Relaxed structures: TiO2

Biaxial strain was applied to TiO2 in the (001) plane. Positive strain is tensile. The atoms and the rest of the lattice relaxed, so that the only stress is the imposed one.

TiO2 (I41/amd), -1.2% biaxial strain in the (001) plane, relaxed in PBE (VASP):
{"group": "I4_1/amd", "origin": 2, "cell": {"a": 3.757, "c": 9.894}, "sites": [["O", "8e", 0, 0.25, 0.1708], ["Ti", "4b", 0, 0.25, 0.375]]}

TiO2 (I41/amd), +1.2% biaxial strain in the (001) plane, relaxed in PBE (VASP):
{"group": "I4_1/amd", "origin": 2, "cell": {"a": 3.848, "c": 9.549}, "sites": [["O", "8e", 0, 0.25, 0.0835], ["Ti", "4a", 0, 0.25, 0.875]]}

TiO2 (I41/amd), +2.4% biaxial strain in the (001) plane, relaxed in PBE (VASP):
{"group": "I4_1/amd", "origin": 2, "cell": {"a": 3.894, "c": 9.405}, "sites": [["O", "8e", 0, 0.25, 0.1647], ["Ti", "4b", 0, 0.25, 0.375]]}

TiO2 (I41/amd), +2.4% biaxial strain in the (001) plane, other dimensions held, relaxed in PBE (VASP):
{"group": "I4_1/amd", "origin": 2, "cell": {"a": 3.894, "c": 9.712}, "sites": [["O", "8e", 0, 0.25, 0.1687], ["Ti", "4b", 0, 0.25, 0.375]]}
